Relaxed structures: Fe3Al2Si

One point defect at a time was put into Fe3Al2Si: Al vacancy; Fe vacancy. The perfect cell has 36 atoms. Its lattice was held, and the atoms relaxed.

Fe3Al2Si (P63/mmc), spin-polarized, relaxed in PBEsol:
{"group": "P6_3/mmc", "cell": {"a": 4.781, "c": 7.27}, "sites": [["Al", "4f", "1/3", "2/3", 0.5664], ["Fe", "6h", 0.1723, 0.3447, 0.25], ["Si", "2a", 0, 0, 0]]}

A neutral Al vacancy in Fe3Al2Si (P63/mmc), 36-atom cell, spin-polarized, relaxed in PBEsol:
{"group": "R3", "cell": {"a": 8.282, "c": 21.809}, "sites": [["Al", "3a", 0, 0, 0.298], ["Al", "3a", 0, 0, 0.5222], ["Al", "3a", 0, 0, 0.6456], ["Al", "3a", 0, 0, 0.855], ["Al", "3a", 0, 0, 0.9775], ["Al", "9b", 0.0021, 0.3355, 0.0226], ["Al", "9b", 0.0082, 0.3412, 0.8126], ["Fe", "9b", 0, 0.4965, 0.2496], ["Fe", "9b", 0.0005, 0.8399, 0.081], ["Fe", "9b", 0.0011, 0.8395, 0.4179], ["Fe", "9b", 0.0057, 0.4967, 0.5843], ["Fe", "9b", 0.1629, 0.1614, 0.7509], ["Fe", "9b", 0.163, 0.3393, 0.2511], ["Si", "9b", 0.0003, 0.6805, 0.1673], ["Si", "9b", 0.0019, 0.6707, 0.3336]]}

A neutral Al vacancy in Fe3Al2Si (P63/mmc), 36-atom cell, spin-polarized, relaxed in r2SCAN:
{"group": "R3", "cell": {"a": 8.328, "c": 22.259}, "sites": [["Al", "3a", 0, 0, 0.1884], ["Al", "3a", 0, 0, 0.3112], ["Al", "3a", 0, 0, 0.6365], ["Al", "3a", 0, 0, 0.855], ["Al", "3a", 0, 0, 0.9787], ["Al", "9b", 0.0012, 0.3344, 0.3556], ["Al", "9b", 0.0065, 0.3397, 0.146], ["Fe", "9b", 0.0003, 0.4979, 0.5828], ["Fe", "9b", 0.0003, 0.8369, 0.4146], ["Fe", "9b", 0.0009, 0.8367, 0.7506], ["Fe", "9b", 0.0029, 0.4985, 0.9175], ["Fe", "9b", 0.1647, 0.1635, 0.0841], ["Fe", "9b", 0.1649, 0.3364, 0.5843], ["Si", "9b", 0.0003, 0.6648, 0.3335], ["Si", "9b", 0.0005, 0.6794, 0.5004]]}

A neutral Fe vacancy in Fe3Al2Si (P63/mmc), 36-atom cell, spin-polarized, relaxed in PBEsol:
{"group": "C2", "cell": {"a": 14.344, "b": 8.282, "c": 8.701, "beta": 123.33}, "sites": [["Al", "4c", 0.0607, 0.0829, 0.1832], ["Al", "4c", 0.0619, 0.2503, 0.6853], ["Al", "4c", 0.1062, 0.58, 0.818], ["Al", "4c", 0.1085, 0.752, 0.3151], ["Al", "4c", 0.2288, 0.5823, 0.1844], ["Al", "4c", 0.2309, 0.7509, 0.6839], ["Fe", "2a", 0, 0.5887, 0], ["Fe", "4c", 0.0777, 0.5076, 0.5014], ["Fe", "4c", 0.0794, 0.8296, 0.9943], ["Fe", "4c", 0.0857, 0.3295, 0.0007], ["Fe", "4c", 0.0864, 0.9977, 0.4995], ["Fe", "4c", 0.1641, 0.2466, 0.5013], ["Fe", "4c", 0.1648, 0.0877, 0.9958], ["Fe", "4c", 0.2469, 0.0061, 0.4984], ["Fe", "4c", 0.25, 0.8285, 0.9935], ["Si", "4c", 0.0804, 0.912, 0.7407], ["Si", "4c", 0.0829, 0.4205, 0.252], ["Si", "4c", 0.2494, 0.4192, 0.7521]]}

A neutral Fe vacancy in Fe3Al2Si (P63/mmc), 36-atom cell, spin-polarized, relaxed in r2SCAN (doubtful):
{"group": "C2", "cell": {"a": 14.425, "b": 8.328, "c": 8.841, "beta": 122.94}, "sites": [["Al", "4c", 0.0611, 0.2496, 0.6846], ["Al", "4c", 0.0619, 0.4171, 0.1858], ["Al", "4c", 0.1057, 0.7452, 0.3169], ["Al", "4c", 0.1074, 0.92, 0.8145], ["Al", "4c", 0.2291, 0.7491, 0.6854], ["Al", "4c", 0.2307, 0.9192, 0.1851], ["Fe", "2b", 0, 0.7528, 0.5], ["Fe", "4c", 0.0804, 0.9978, 0.4944], ["Fe", "4c", 0.0812, 0.6729, 0.0017], ["Fe", "4c", 0.0842, 0.1671, 0.9998], ["Fe", "4c", 0.0847, 0.4977, 0.5009], ["Fe", "4c", 0.1646, 0.4161, 0.0015], ["Fe", "4c", 0.1647, 0.2515, 0.495], ["Fe", "4c", 0.2487, 0.1706, 0.9981], ["Fe", "4c", 0.249, 0.9965, 0.4935], ["Si", "4c", 0.08, 0.0765, 0.2396], ["Si", "4c", 0.0829, 0.5862, 0.751], ["Si", "4c", 0.2498, 0.0852, 0.7464]]}
